Relaxed structures: HfZrSn2S8

One point defect at a time was put into HfZrSn2S8: Sn vacancy (site 1 of 2); Hf-on-Sn antisite (site 1 of 2); Hf interstitial. The perfect cell has 24 atoms. Its lattice was held, and the atoms relaxed.

HfZrSn2S8 (I-4m2), relaxed in HSE06:
{"group": "I-4m2", "cell": {"a": 8.383, "c": 8.041}, "sites": [["Hf", "2a", 0, 0, 0], ["S", "8i", 0, 0.1863, 0.7235], ["S", "8i", 0, 0.3126, 0.0274], ["Sn", "2b", 0, 0, 0.5], ["Sn", "2c", 0, 0.5, 0.25], ["Zr", "2d", 0, 0.5, 0.75]]}

A neutral Sn vacancy (site 1 of 2) in HfZrSn2S8 (I-4m2), 24-atom cell, relaxed in HSE06:
{"group": "P-4m2", "cell": {"a": 8.383, "c": 8.041}, "sites": [["Hf", "2g", 0, 0.5, 0.2741], ["S", "4j", 0, 0.1878, 0.2597], ["S", "4j", 0, 0.3096, 0.0197], ["S", "4k", 0.1879, 0.5, 0.5327], ["S", "4k", 0.313, 0.5, 0.2253], ["Sn", "1b", 0.5, 0.5, 0], ["Sn", "2g", 0, 0.5, 0.756], ["Zr", "1a", 0, 0, 0], ["Zr", "1c", 0.5, 0.5, 0.5]]}

A neutral Sn vacancy (site 1 of 2) in HfZrSn2S8 (I-4m2), 24-atom cell, relaxed in PBEsol:
{"group": "P-4m2", "cell": {"a": 8.321, "c": 8.043}, "sites": [["Hf", "2g", 0, 0.5, 0.2729], ["S", "4j", 0, 0.1872, 0.2605], ["S", "4j", 0, 0.3113, 0.0175], ["S", "4k", 0.1884, 0.5, 0.5314], ["S", "4k", 0.3116, 0.5, 0.2288], ["Sn", "1b", 0.5, 0.5, 0], ["Sn", "2g", 0, 0.5, 0.7579], ["Zr", "1a", 0, 0, 0], ["Zr", "1c", 0.5, 0.5, 0.5]]}

A neutral Sn vacancy (site 1 of 2) in HfZrSn2S8 (I-4m2), 24-atom cell, relaxed in r2SCAN:
{"group": "P-4m2", "cell": {"a": 8.393, "c": 8.078}, "sites": [["Hf", "2g", 0, 0.5, 0.2732], ["S", "4j", 0, 0.1889, 0.2605], ["S", "4j", 0, 0.3106, 0.0166], ["S", "4k", 0.1878, 0.5, 0.5338], ["S", "4k", 0.312, 0.5, 0.225], ["Sn", "1b", 0.5, 0.5, 0], ["Sn", "2g", 0, 0.5, 0.7575], ["Zr", "1a", 0, 0, 0], ["Zr", "1c", 0.5, 0.5, 0.5]]}

A neutral Hf-on-Sn antisite (site 1 of 2) in HfZrSn2S8 (I-4m2), 24-atom cell, relaxed in HSE06:
{"group": "P-4m2", "cell": {"a": 8.383, "c": 8.041}, "sites": [["Hf", "1d", 0, 0, 0.5], ["Hf", "2g", 0, 0.5, 0.2424], ["S", "4j", 0, 0.1923, 0.2853], ["S", "4j", 0, 0.3133, 0.9693], ["S", "4k", 0.187, 0.5, 0.5242], ["S", "4k", 0.3121, 0.5, 0.2213], ["Sn", "1b", 0.5, 0.5, 0], ["Sn", "2g", 0, 0.5, 0.7459], ["Zr", "1a", 0, 0, 0], ["Zr", "1c", 0.5, 0.5, 0.5]]}

A neutral Hf-on-Sn antisite (site 1 of 2) in HfZrSn2S8 (I-4m2), 24-atom cell, relaxed in PBEsol:
{"group": "P-4m2", "cell": {"a": 8.321, "c": 8.043}, "sites": [["Hf", "1d", 0, 0, 0.5], ["Hf", "2g", 0, 0.5, 0.2429], ["S", "4j", 0, 0.1928, 0.2851], ["S", "4j", 0, 0.3128, 0.9736], ["S", "4k", 0.1874, 0.5, 0.521], ["S", "4k", 0.3111, 0.5, 0.2246], ["Sn", "1b", 0.5, 0.5, 0], ["Sn", "2g", 0, 0.5, 0.7465], ["Zr", "1a", 0, 0, 0], ["Zr", "1c", 0.5, 0.5, 0.5]]}

A neutral Hf-on-Sn antisite (site 1 of 2) in HfZrSn2S8 (I-4m2), 24-atom cell, relaxed in r2SCAN:
{"group": "P-4m2", "cell": {"a": 8.393, "c": 8.078}, "sites": [["Hf", "1d", 0, 0, 0.5], ["Hf", "2g", 0, 0.5, 0.2422], ["S", "4j", 0, 0.1935, 0.2878], ["S", "4j", 0, 0.3128, 0.9694], ["S", "4k", 0.1876, 0.5, 0.525], ["S", "4k", 0.3109, 0.5, 0.2204], ["Sn", "1b", 0.5, 0.5, 0], ["Sn", "2g", 0, 0.5, 0.7461], ["Zr", "1a", 0, 0, 0], ["Zr", "1c", 0.5, 0.5, 0.5]]}

A neutral Hf interstitial in HfZrSn2S8 (I-4m2), 24-atom cell, relaxed in HSE06:
25
Lattice="0 0 -8.0408 0 8.3829 0 8.3829 0 0" pbc="T T T"
S 5.813 0.064 -7.875
S 2.797 8.223 -7.557
S 2.783 4.17 -6.516
S 0.559 1.619 -6.153
S 5.755 3.316 -6.125
Zr 8.155 4.18 -6.084
Sn 4.559 0.032 -5.843
S 8.061 6.818 -5.837
S 4.236 6.707 -4.238
Sn 0.155 0.155 -4.02
S 4.036 1.48 -4.011
S 1.48 4.036 -4.029
Hf 4.085 4.085 -4.02
S 6.707 4.236 -3.803
Sn 0.032 4.559 -2.198
S 6.818 8.061 -2.204
Zr 4.18 8.155 -1.957
S 1.619 0.559 -1.888
S 3.316 5.755 -1.916
S 4.17 2.783 -1.524
S 8.223 2.797 -0.484
S 0.064 5.813 -0.166
Hf 2.259 2.259 0
Sn 4.884 4.884 0
Hf 8.298 8.298 0

A neutral Hf interstitial in HfZrSn2S8 (I-4m2), 24-atom cell, relaxed in PBEsol:
25
Lattice="0 0 -8.0432 0 8.3207 0 8.3207 0 0" pbc="T T T"
S 5.797 8.3 -7.97
S 2.774 8.175 -7.594
S 2.751 4.15 -6.494
S 0.549 1.597 -6.119
S 5.693 3.255 -6.126
Zr 8.115 4.127 -6.062
Sn 4.604 0.062 -5.848
S 8.033 6.781 -5.834
S 4.138 6.654 -4.225
Sn 0.169 0.169 -4.022
S 3.93 1.474 -4.001
S 1.474 3.93 -4.042
Hf 4.052 4.052 -4.022
S 6.654 4.138 -3.818
Sn 0.062 4.604 -2.195
S 6.781 8.033 -2.209
Zr 4.127 8.115 -1.982
S 1.597 0.549 -1.924
S 3.255 5.693 -1.917
S 4.15 2.751 -1.549
S 8.175 2.774 -0.449
S 8.3 5.797 -0.073
Hf 2.271 2.271 0
Sn 4.865 4.865 0
Hf 8.285 8.285 0

A neutral Hf interstitial in HfZrSn2S8 (I-4m2), 24-atom cell, relaxed in r2SCAN:
25
Lattice="0 0 -8.0784 0 8.3932 0 8.3932 0 0" pbc="T T T"
S 5.846 0.03 -7.961
S 2.81 8.253 -7.581
S 2.777 4.17 -6.559
S 0.524 1.611 -6.167
S 5.764 3.32 -6.148
Zr 8.165 4.177 -6.074
Sn 4.627 0.062 -5.878
S 8.102 6.828 -5.837
S 4.212 6.707 -4.3
Sn 0.17 0.17 -4.039
S 3.978 1.487 -4.048
S 1.487 3.978 -4.031
Hf 4.092 4.092 -4.039
S 6.707 4.212 -3.779
Sn 0.062 4.627 -2.201
S 6.828 8.102 -2.242
Zr 4.177 8.165 -2.004
S 1.611 0.524 -1.912
S 3.32 5.764 -1.93
S 4.17 2.777 -1.519
S 8.253 2.81 -0.498
S 0.03 5.846 -0.117
Hf 2.262 2.262 0
Sn 4.875 4.875 0
Hf 8.323 8.323 0
